Crystal record: NbPt (Pm-3m)

This crystal was built from TiPt (Pm-3m) by replacing Ti by Nb.

Method
r2SCAN: meta-GGA DFT (VASP), gave the structure
HSE06: hybrid DFT (VASP), relaxed for itself
PBEsol: plane-wave DFT (VASP), relaxed for itself

Computing times, on virtual CPUs of a shared Intel Xeon server
Method | k-points | One run
r2SCAN (VASP) | 11×11×11 | not given
PBEsol (VASP) | 11×11×11 | not given
r2SCAN+rVV10 (VASP) | 11×11×11 | not given
HSE06 (VASP) | 10×10×10 | not given
RPA@PBEsol (VASP) | n/a | not given
PBEsol+DMFT (w2dynamics) | 20×20×20 | 7.3 min on 8 CPUs
One run is the wall time to compute the 2-atom cell from scratch, at fixed geometry with those k-points, plus any analysis of its bands, orbitals and charges, which differs between methods. HSE06 (VASP) takes its exact exchange from every second k-point along each axis. The RPA's time for a cell covers about twenty starts of its program, on the primitive cell and several k-meshes, which count as one run. DMFT's k-points and times are for primitive cells, which can have fewer atoms, and one run covers its bands and all the iterations of its loop.

A machine-learned potential finds that this structure, once disturbed, distorts and gains at least 357 meV per atom. Optical values are for the mean permittivity over polarisations, from direct transitions, broadened by 0.1 eV or more, and lack excitons, local fields and phonons. They have a k-mesh of their own (30×30×30), which can leave them a few per cent off. Free electrons have Gaussian fillings of 0.2 eV here, and an assumed damping of 0.1 eV. In tests on known metals, the reflectance of orange or red light was typically 5 points off, but up to 30 in coloured ones such as copper and gold. In tests on known crystals, the index and extinction at 193 nm were typically 0.1 off, and at times 0.6. HSE06 tends to make a metal's bands too wide and its moments too large, so a GGA is often nearer to measurement. The density of states is a broadened average over interpolated bands, and can be 20% or more from the value at the Fermi level itself.

Structure
data_NbPt
_symmetry_space_group_name_H-M 'Pm-3m'
_symmetry_Int_Tables_number 221
_cell_length_a 3.234
_cell_length_b 3.234
_cell_length_c 3.234
_cell_angle_alpha 90
_cell_angle_beta 90
_cell_angle_gamma 90
loop_
_atom_site_label
_atom_site_fract_x
_atom_site_fract_y
_atom_site_fract_z
Nb1 0 0 0
Pt1 0.5 0.5 0.5

Stability
At 0 K, PBEsol finds it unstable against strain, though WC in the program GPAW finds no imaginary vibration at the zone centre. The RPA's numerical error is about 5 meV per atom in a crystal with a clear gap and 15 in one without (40 in a magnetic metal), or at times three times that, so it doesn't resolve smaller differences. In RPA@PBEsol (VASP), at the r2SCAN geometry and so with some strain energy, this crystal's formation energy from the elements is −0.319 eV/atom.

Properties
Property | r2SCAN | HSE06 | PBEsol
Formation energy (eV/atom) | −0.311 | −0.325 | −0.284
Volume per atom (Å³) | 16.91 | 16.71 | 16.55
Reflectance at 589 nm (%) | 69.4 | n/a | 69.6
Refractive index at 589 nm | 1.16 | n/a | 1.20
Extinction coefficient at 193 nm | 2.56 | n/a | 2.65
Density of states at E_F (states/eV per atom) | 1.46 | 1.02 | 1.48

It has no band gap in r2SCAN, and the states at the Fermi level are mainly Nb d and Pt d. It has none in HSE06 either. In GPAW, PBEsol gives an extinction coefficient at 193 nm of 2.43 (while in VASP it gives 2.65). GAM in the program VASP disagrees on the reflectance at 589 nm, giving 49.7%. Dynamical mean-field theory (PBEsol+DMFT in w2dynamics; U = 3 eV and J = 0.48 eV on Nb d) describes the paramagnet at 600 K. Such results depend on U and J. The paramagnet is a Fermi liquid. It has a mass enhancement of 1.2 and no large unscreened d moment.